Relaxed structures: Pb2AlNbO6

Shear strain was applied to Pb2AlNbO6 between [001] and [110]. The strain is the decrease of the right angle between them, in hundredths of a radian. Only the atoms relaxed in the strained cells.

Pb2AlNbO6 (Fm-3m), +1.2% shear strain between [001] and [110], relaxed in r2SCAN:
{"group": "C2/m", "cell": {"a": 9.556, "b": 5.549, "c": 5.549, "beta": 124.81}, "sites": [["Al", "2a", 0, 0, 0], ["Nb", "2d", 0, 0.5, 0.5], ["O", "4i", 0.2458, 0, 0.2457], ["O", "8j", 0.0001, 0.2458, 0.7543], ["Pb", "4i", 0.25, 0.5, 0.2484]]}

Pb2AlNbO6 (Fm-3m), +1.2% shear strain between [001] and [110], relaxed in PBEsol:
{"group": "C2/m", "cell": {"a": 9.528, "b": 5.532, "c": 5.532, "beta": 124.81}, "sites": [["Al", "2a", 0, 0, 0], ["Nb", "2d", 0, 0.5, 0.5], ["O", "4i", 0.2459, 0, 0.246], ["O", "8j", 0.0002, 0.2459, 0.7543], ["Pb", "4i", 0.25, 0.5, 0.2486]]}

Pb2AlNbO6 (Fm-3m), +1.2% shear strain between [001] and [110], relaxed in r2SCAN+rVV10:
{"group": "C2/m", "cell": {"a": 9.529, "b": 5.533, "c": 5.533, "beta": 124.81}, "sites": [["Al", "2a", 0, 0, 0], ["Nb", "2d", 0, 0.5, 0.5], ["O", "4i", 0.2456, 0, 0.2454], ["O", "8j", 0, 0.2456, 0.7545], ["Pb", "4i", 0.25, 0.5, 0.2485]]}

Pb2AlNbO6 (Fm-3m), +2.4% shear strain between [001] and [110], relaxed in r2SCAN:
{"group": "C2/m", "cell": {"a": 9.502, "b": 5.549, "c": 5.549, "beta": 124.35}, "sites": [["Al", "2a", 0, 0, 0], ["Nb", "2d", 0, 0.5, 0.5], ["O", "4i", 0.2458, 0, 0.2456], ["O", "8j", 0.0002, 0.2458, 0.7544], ["Pb", "4i", 0.2499, 0.5, 0.2468]]}

Pb2AlNbO6 (Fm-3m), +2.4% shear strain between [001] and [110], relaxed in PBEsol:
{"group": "C2/m", "cell": {"a": 9.474, "b": 5.532, "c": 5.533, "beta": 124.35}, "sites": [["Al", "2a", 0, 0, 0], ["Nb", "2d", 0, 0.5, 0.5], ["O", "4i", 0.2459, 0, 0.246], ["O", "8j", 0.0002, 0.2459, 0.7544], ["Pb", "4i", 0.2499, 0.5, 0.2471]]}

Pb2AlNbO6 (Fm-3m), +2.4% shear strain between [001] and [110], relaxed in r2SCAN+rVV10:
{"group": "C2/m", "cell": {"a": 9.475, "b": 5.533, "c": 5.533, "beta": 124.35}, "sites": [["Al", "2a", 0, 0, 0], ["Nb", "2d", 0, 0.5, 0.5], ["O", "4i", 0.2456, 0, 0.2452], ["O", "8j", 0.0001, 0.2456, 0.7546], ["Pb", "4i", 0.2499, 0.5, 0.247]]}

Pb2AlNbO6 (Fm-3m), +3.6% shear strain between [001] and [110], relaxed in r2SCAN:
{"group": "C2/m", "cell": {"a": 9.447, "b": 5.549, "c": 5.549, "beta": 123.88}, "sites": [["Al", "2a", 0, 0, 0], ["Nb", "2d", 0, 0.5, 0.5], ["O", "4i", 0.2458, 0, 0.2455], ["O", "8j", 0.0003, 0.2458, 0.7546], ["Pb", "4i", 0.2498, 0.5, 0.2452]]}

Pb2AlNbO6 (Fm-3m), +3.6% shear strain between [001] and [110], relaxed in PBEsol:
{"group": "C2/m", "cell": {"a": 9.42, "b": 5.532, "c": 5.533, "beta": 123.88}, "sites": [["Al", "2a", 0, 0, 0], ["Nb", "2d", 0, 0.5, 0.5], ["O", "4i", 0.2459, 0, 0.246], ["O", "8j", 0.0003, 0.2459, 0.7545], ["Pb", "4i", 0.2497, 0.5, 0.2456]]}

Pb2AlNbO6 (Fm-3m), +3.6% shear strain between [001] and [110], relaxed in r2SCAN+rVV10:
{"group": "C2/m", "cell": {"a": 9.421, "b": 5.533, "c": 5.534, "beta": 123.88}, "sites": [["Al", "2a", 0, 0, 0], ["Nb", "2d", 0, 0.5, 0.5], ["O", "4i", 0.2456, 0, 0.2451], ["O", "8j", 0.0002, 0.2456, 0.7547], ["Pb", "4i", 0.2498, 0.5, 0.2454]]}
